Relaxed structures: Ru2NiCu2Al5

In Ru2NiCu2Al5, every Ru atom was replaced by Co or Rh. Each began in the structure of Ru2NiCu2Al5, and the atoms and the lattice relaxed within its symmetry.

Ru2NiCu2Al5 (Cm), relaxed in r2SCAN:
{"group": "Cm", "cell": {"a": 11.974, "b": 4.139, "c": 6.888, "beta": 123.56}, "sites": [["Al", "2a", 0.0056, 0.5, 0.5156], ["Al", "2a", 0.1457, 0.5, 0.2835], ["Al", "2a", 0.1618, 0, 0.8484], ["Al", "2a", 0.3303, 0.5, 0.1388], ["Al", "2a", 0.358, 0, 0.7213], ["Cu", "2a", 0.0959, 0, 0.4363], ["Cu", "2a", 0.4945, 0.5, 0.0027], ["Ni", "2a", 0.2457, 0.5, 0.7211], ["Ru", "2a", 0.2495, 0, 0.2607], ["Ru", "2a", 0.413, 0.5, 0.5717]]}

Ru2NiCu2Al5 (Cm), relaxed in PBEsol:
{"group": "Cm", "cell": {"a": 11.928, "b": 4.124, "c": 6.829, "beta": 123.35}, "sites": [["Al", "2a", 0.0075, 0.5, 0.5165], ["Al", "2a", 0.1369, 0.5, 0.266], ["Al", "2a", 0.1576, 0, 0.8503], ["Al", "2a", 0.3322, 0.5, 0.1352], ["Al", "2a", 0.3638, 0, 0.7382], ["Cu", "2a", 0.099, 0, 0.4403], ["Cu", "2a", 0.4956, 0.5, 0.0029], ["Ni", "2a", 0.2453, 0.5, 0.7176], ["Ru", "2a", 0.2536, 0, 0.2691], ["Ru", "2a", 0.4085, 0.5, 0.5639]]}

Ru2NiCu2Al5 (Cm), relaxed in r2SCAN+rVV10:
{"group": "Cm", "cell": {"a": 11.943, "b": 4.129, "c": 6.861, "beta": 123.54}, "sites": [["Al", "2a", 0.0061, 0.5, 0.5158], ["Al", "2a", 0.1429, 0.5, 0.2784], ["Al", "2a", 0.1611, 0, 0.8487], ["Al", "2a", 0.3308, 0.5, 0.1379], ["Al", "2a", 0.3597, 0, 0.7264], ["Cu", "2a", 0.0967, 0, 0.4372], ["Cu", "2a", 0.4947, 0.5, 0.0029], ["Ni", "2a", 0.2455, 0.5, 0.7199], ["Ru", "2a", 0.2504, 0, 0.2626], ["Ru", "2a", 0.412, 0.5, 0.5702]]}

Ru2NiCu2Al5 (Cm), relaxed in HSE06:
{"group": "Cm", "cell": {"a": 11.978, "b": 4.141, "c": 6.91, "beta": 123.3}, "sites": [["Al", "2a", 0.004, 0.5, 0.5145], ["Al", "2a", 0.1525, 0.5, 0.2924], ["Al", "2a", 0.1615, 0, 0.8494], ["Al", "2a", 0.3287, 0.5, 0.1408], ["Al", "2a", 0.3558, 0, 0.7115], ["Cu", "2a", 0.0957, 0, 0.4368], ["Cu", "2a", 0.4934, 0.5, 0.0025], ["Ni", "2a", 0.2448, 0.5, 0.7213], ["Ru", "2a", 0.2483, 0, 0.2572], ["Ru", "2a", 0.4153, 0.5, 0.5737]]}

Co2NiCu2Al5 (Cm), relaxed in PBEsol:
{"group": "Cm", "cell": {"a": 11.665, "b": 4.0, "c": 6.624, "beta": 123.37}, "sites": [["Al", "2a", 0.1404, 0.5, 0.258], ["Al", "2a", 0.1554, 0, 0.8562], ["Al", "2a", 0.3347, 0.5, 0.1439], ["Al", "2a", 0.3688, 0, 0.7402], ["Al", "2a", 0.4987, 0, 0.5067], ["Co", "2a", 0.2566, 0, 0.2795], ["Co", "2a", 0.4031, 0.5, 0.5575], ["Cu", "2a", 0.1013, 0, 0.4425], ["Cu", "2a", 0.4978, 0.5, 0.001], ["Ni", "2a", 0.2431, 0.5, 0.7144]]}

Co2NiCu2Al5 (Cm), relaxed in r2SCAN+rVV10:
{"group": "Cm", "cell": {"a": 11.656, "b": 4.0, "c": 6.625, "beta": 123.4}, "sites": [["Al", "2a", 0.1419, 0.5, 0.2613], ["Al", "2a", 0.1564, 0, 0.8561], ["Al", "2a", 0.3338, 0.5, 0.1442], ["Al", "2a", 0.3677, 0, 0.7372], ["Al", "2a", 0.4987, 0, 0.5076], ["Co", "2a", 0.256, 0, 0.2784], ["Co", "2a", 0.4042, 0.5, 0.5587], ["Cu", "2a", 0.1, 0, 0.4411], ["Cu", "2a", 0.4979, 0.5, 0.0005], ["Ni", "2a", 0.2434, 0.5, 0.715]]}

Co2NiCu2Al5 (Cm), relaxed in HSE06:
{"group": "Cm", "cell": {"a": 11.727, "b": 4.001, "c": 6.697, "beta": 123.31}, "sites": [["Al", "2a", 0.1553, 0.5, 0.2842], ["Al", "2a", 0.1559, 0, 0.8566], ["Al", "2a", 0.3316, 0.5, 0.1458], ["Al", "2a", 0.3593, 0, 0.7139], ["Al", "2a", 0.4971, 0, 0.5084], ["Co", "2a", 0.2542, 0, 0.2719], ["Co", "2a", 0.4082, 0.5, 0.561], ["Cu", "2a", 0.0965, 0, 0.4388], ["Cu", "2a", 0.4976, 0.5, 0.9998], ["Ni", "2a", 0.2443, 0.5, 0.7197]]}

Rh2NiCu2Al5 (Cm), relaxed in PBEsol:
{"group": "Cm", "cell": {"a": 11.904, "b": 4.096, "c": 6.815, "beta": 123.19}, "sites": [["Al", "2a", 0.0043, 0.5, 0.5094], ["Al", "2a", 0.1333, 0.5, 0.2578], ["Al", "2a", 0.1594, 0, 0.8493], ["Al", "2a", 0.3338, 0.5, 0.1378], ["Al", "2a", 0.3677, 0, 0.7476], ["Cu", "2a", 0.1018, 0, 0.4431], ["Cu", "2a", 0.4931, 0.5, 0.0061], ["Ni", "2a", 0.243, 0.5, 0.7149], ["Rh", "2a", 0.2533, 0, 0.2662], ["Rh", "2a", 0.4103, 0.5, 0.5678]]}

Rh2NiCu2Al5 (Cm), relaxed in r2SCAN+rVV10:
{"group": "Cm", "cell": {"a": 11.914, "b": 4.096, "c": 6.823, "beta": 123.32}, "sites": [["Al", "2a", 0.0043, 0.5, 0.51], ["Al", "2a", 0.1345, 0.5, 0.261], ["Al", "2a", 0.1609, 0, 0.8489], ["Al", "2a", 0.3332, 0.5, 0.138], ["Al", "2a", 0.3665, 0, 0.7451], ["Cu", "2a", 0.1007, 0, 0.4417], ["Cu", "2a", 0.4927, 0.5, 0.0061], ["Ni", "2a", 0.2431, 0.5, 0.7152], ["Rh", "2a", 0.2527, 0, 0.2649], ["Rh", "2a", 0.4113, 0.5, 0.5691]]}

Rh2NiCu2Al5 (Cm), relaxed in HSE06:
{"group": "Cm", "cell": {"a": 11.973, "b": 4.116, "c": 6.875, "beta": 123.08}, "sites": [["Al", "2a", 0.0038, 0.5, 0.5125], ["Al", "2a", 0.1474, 0.5, 0.2832], ["Al", "2a", 0.1606, 0, 0.8495], ["Al", "2a", 0.3316, 0.5, 0.1382], ["Al", "2a", 0.3577, 0, 0.7237], ["Cu", "2a", 0.0972, 0, 0.4386], ["Cu", "2a", 0.4929, 0.5, 0.0041], ["Ni", "2a", 0.2435, 0.5, 0.7192], ["Rh", "2a", 0.2524, 0, 0.2625], ["Rh", "2a", 0.4126, 0.5, 0.5686]]}

Co2NiCu2Al5 (Cm), held on the lattice of Ru2NiCu2Al5, relaxed in r2SCAN:
{"group": "Cm", "cell": {"a": 11.975, "b": 4.139, "c": 6.889, "beta": 123.57}, "sites": [["Al", "2a", 0.1583, 0, 0.854], ["Al", "2a", 0.1585, 0.5, 0.2961], ["Al", "2a", 0.3306, 0.5, 0.1472], ["Al", "2a", 0.3545, 0, 0.7036], ["Al", "2a", 0.4978, 0, 0.5098], ["Co", "2a", 0.2519, 0, 0.269], ["Co", "2a", 0.4088, 0.5, 0.5632], ["Cu", "2a", 0.0946, 0, 0.4354], ["Cu", "2a", 0.4987, 0.5, 0.9978], ["Ni", "2a", 0.2463, 0.5, 0.7238]]}

Co2NiCu2Al5 (Cm), held on the lattice of Ru2NiCu2Al5, relaxed in PBEsol:
{"group": "Cm", "cell": {"a": 11.928, "b": 4.124, "c": 6.828, "beta": 123.35}, "sites": [["Al", "2a", 0.002, 0.5, 0.4924], ["Al", "2a", 0.1385, 0.5, 0.2791], ["Al", "2a", 0.167, 0, 0.8541], ["Al", "2a", 0.3441, 0.5, 0.145], ["Al", "2a", 0.3497, 0, 0.7217], ["Co", "2a", 0.0942, 0, 0.4403], ["Co", "2a", 0.2457, 0.5, 0.7258], ["Cu", "2a", 0.0021, 0, 0.0005], ["Cu", "2a", 0.4013, 0.5, 0.56], ["Ni", "2a", 0.2553, 0, 0.2812]]}

Co2NiCu2Al5 (Cm), held on the lattice of Ru2NiCu2Al5, relaxed in r2SCAN+rVV10:
{"group": "Cm", "cell": {"a": 11.943, "b": 4.129, "c": 6.861, "beta": 123.54}, "sites": [["Al", "2a", 0.1562, 0.5, 0.2913], ["Al", "2a", 0.158, 0, 0.8542], ["Al", "2a", 0.3311, 0.5, 0.1469], ["Al", "2a", 0.3564, 0, 0.7083], ["Al", "2a", 0.4979, 0, 0.5093], ["Co", "2a", 0.2523, 0, 0.2703], ["Co", "2a", 0.4081, 0.5, 0.5627], ["Cu", "2a", 0.0955, 0, 0.4363], ["Cu", "2a", 0.4986, 0.5, 0.9983], ["Ni", "2a", 0.2459, 0.5, 0.7224]]}

Co2NiCu2Al5 (Cm), held on the lattice of Ru2NiCu2Al5, relaxed in HSE06:
{"group": "Cm", "cell": {"a": 11.977, "b": 4.141, "c": 6.909, "beta": 123.29}, "sites": [["Al", "2a", 0.1561, 0, 0.8563], ["Al", "2a", 0.1642, 0.5, 0.3017], ["Al", "2a", 0.3287, 0.5, 0.1472], ["Al", "2a", 0.3533, 0, 0.6968], ["Al", "2a", 0.497, 0, 0.5108], ["Co", "2a", 0.2528, 0, 0.2696], ["Co", "2a", 0.4101, 0.5, 0.5601], ["Cu", "2a", 0.0942, 0, 0.4367], ["Cu", "2a", 0.4977, 0.5, 0.9977], ["Ni", "2a", 0.2459, 0.5, 0.7231]]}
